Relaxed structures: Mg4Ce2PtCu

In Mg4Ce2PtCu, a fraction x of the Cu atoms was replaced by Ni. Every composition used one cell of 16 atoms with 2 of these sites, and the atoms and the lattice relaxed.

Mg4Ce2PtCu (Pm), spin-polarized, relaxed in PBEsol:
{"group": "Pm", "cell": {"a": 4.259, "b": 8.153, "c": 5.43, "beta": 113.08}, "sites": [["Ce", "1a", 0.0001, 0, 0.9997], ["Ce", "1b", 0.8811, 0.5, 0.762], ["Cu", "1b", 0.1723, 0.5, 0.3445], ["Mg", "2c", 0.2888, 0.196, 0.5775], ["Mg", "2c", 0.5882, 0.3056, 0.1764], ["Pt", "1a", 0.7098, 0, 0.4203]]}

Mg4Ce2PtNi (Pm), spin-polarized, relaxed in PBEsol:
{"group": "Pm", "cell": {"a": 4.078, "b": 8.356, "c": 5.37, "beta": 112.27}, "sites": [["Ce", "1a", 0.0005, 0, 0.0013], ["Ce", "1b", 0.8773, 0.5, 0.7536], ["Mg", "2c", 0.2888, 0.2005, 0.5777], ["Mg", "2c", 0.5891, 0.3089, 0.1782], ["Ni", "1b", 0.175, 0.5, 0.3507], ["Pt", "1a", 0.7085, 0, 0.417]]}
